Monoclinic Sr2LaYO8 from first principles

Sr2LaYO8 was modelled from SrLaO4 (Cm) by rearranging the Sr and La atoms into a pattern of space group C2/m, then replacing 50% of the La by Y in an ordered pattern.

We optimised the atoms and lattice with plane-wave PBEsol in our DFT code, keeping the symmetry. For comparison we relaxed it with the hybrid HSE06 (our DFT code) and the machine-learned potential SevenNet-l3i5.

Computing times, on virtual CPUs of a shared AMD EPYC server
Method | k-points | One run
PBEsol (our DFT code) | 8×5×8 | 1.7 min on 1 CPU
r2SCAN (our DFT code) | 8×5×8 | 2.2 min on 1 CPU
M11-L (VASP) | 8×5×8 | not given
HSE06 (our DFT code) | 8×5×8 | 2.1 min on 8 CPUs
SevenNet-l3i5 | n/a | under 1 s on 1 CPU
One run is the wall time to compute the 12-atom cell from scratch, at fixed geometry with those k-points, plus any analysis of its bands, orbitals and charges, which differs between methods.

HSE06 tends to make a metal's bands too wide and its moments too large, so a GGA is often nearer to measurement. The density of states is a broadened average over interpolated bands, and can be 20% or more from the value at the Fermi level itself. A review of the runs doubts the density of states from HSE06 (our DFT code), as this method may have relaxed the cell to another structure than the given one. A review of the runs doubts the density of states from HSE06 (our DFT code), as the run may have ended in a false, metastable or unconverged electronic or spin state.

Property | Method and value
Formation energy (eV/atom) | PBEsol gives −2.393, HSE06 gives −2.269, SevenNet-l3i5 gives −2.350
Volume per atom (Å³) | PBEsol gives 15.09, HSE06 gives 16.03, SevenNet-l3i5 gives 16.03
Bulk modulus (GPa) | PBEsol gives 76, SevenNet-l3i5 gives 62
Density of states within 0.4 eV of E_F (states/eV per atom) | PBEsol gives 0.81, HSE06 gives 0.17
Shear modulus (GPa) | PBEsol gives 25, SevenNet-l3i5 gives 25

It has no band gap in PBEsol, and the states at the Fermi level are mainly O p. It has none in HSE06 either.

At 0 K, PBEsol finds no imaginary vibration at the zone centre. Its PBEsol energy of mixing from SrLaO4 and SrYO4 in the C2/m structure is +5 meV/atom.

The crystal is monoclinic (Cm). Its primitive cell in POSCAR format:
Sr2LaYO8
1.0
0 3.9203 0
-6.9307 0 -0.0171
2.6697 -1.9601 6.6719
O Sr Y La
8 2 1 1
Direct
0.176 0.1458 0.352
0.6729 0.6267 0.3459
0.0292 0.6657 0.0584
0.5326 0.2149 0.0652
0.384 0.7566 0.7681
0.8853 0.2806 0.7705
0.3391 0.5451 0.6782
0.8289 0.0743 0.6578
0.9906 0.9874 0.9813
0.2174 0.8402 0.4348
0.5057 0.5023 0.0115
0.7118 0.3362 0.4235